Computed properties of Sr2GaBiO6 (C2/m)

Sr2GaBiO6 was built from Sr2AuBiO6 (C2/m) by replacing Au by Ga.

r2SCAN: meta-GGA DFT (our DFT code), gave the structure
HSE06: hybrid DFT (VASP), at the r2SCAN geometry
PBEsol: plane-wave DFT (our DFT code), relaxed for itself
DD-PBE0+SOC: dielectric-dependent hybrid DFT (our DFT code), at the r2SCAN geometry

Computing times, on virtual CPUs of a shared AMD EPYC server
Method | k-points | One run
r2SCAN (our DFT code) | 6×6×6 | 87 s on 1 CPU
PBEsol (our DFT code) | 6×6×6 | 38 s on 1 CPU
r2SCAN+D3(BJ) (our DFT code) | 6×6×6 | 45 s on 1 CPU
DD-PBE0+SOC (our DFT code) | 3×3×3 | 2.2 min on 2 CPUs
HSE06 (VASP) | 3×3×3 | not given
One run is the wall time to compute the 10-atom cell from scratch, at fixed geometry with those k-points, plus any analysis of its bands, orbitals and charges, which differs between methods. One run of DD-PBE0+SOC (our DFT code) leaves out the run for its permittivity. Semilocal runs correct the energies, forces and stresses of HSE06 (VASP) for a coarse k-mesh, and a single run's time leaves them out.

The cell's proportions changed by 49% as it relaxed. DD-PBE0 is a dielectric-dependent global hybrid on PBE, whose share of exact exchange is 1/ε∞. By the cell's electronic permittivity in r2SCAN, 1/ε∞ is 19.6%. The HSE06 k-mesh is coarse, which can put its gap about 0.05 eV off.

The crystal is monoclinic (C2/m). Its primitive cell in extended XYZ format, in Å:
10
Lattice="-3.9129 -3.0008 -2.8375 -3.9129 -3.0008 2.8375 -0.1662 5.74 0" pbc="T T T"
O -2.067 0.34 0
O -5.925 -0.601 0
O -4.349 1.256 -1.385
O -3.643 -1.517 1.385
O -3.643 -1.517 -1.385
O -4.349 1.256 1.385
Sr -2.071 2.843 0
Sr -5.921 -3.104 0
Ga -3.996 -0.131 0
Bi 0 0 0

Sr has 5 O at 2.50 to 2.62 Å; Ga has 6 O at 1.99 Å; Bi has 6 O at 2.09 Å.

Band gap (eV): r2SCAN gives 1.05, HSE06 gives 1.81, PBEsol gives 0.75, DD-PBE0+SOC gives 2.13
Formation energy (eV/atom): r2SCAN gives −2.188, PBEsol gives −2.055
Volume per atom (Å³): r2SCAN gives 13.03, PBEsol gives 13.01
Bulk modulus (GPa): PBEsol gives 138
Harmonic-mean electron mass (m_e): r2SCAN gives 0.447, HSE06 gives 0.358, PBEsol gives 0.511
Shear modulus (GPa): PBEsol gives 47

In r2SCAN the gap is nearly direct; the valence edge is mainly O p.

At 0 K, r2SCAN finds no imaginary vibration at the zone centre, though the machine-learned potential MACE-MPA-0 finds it unstable, with imaginary vibration in a supercell of 80 atoms (down to 71i cm⁻¹).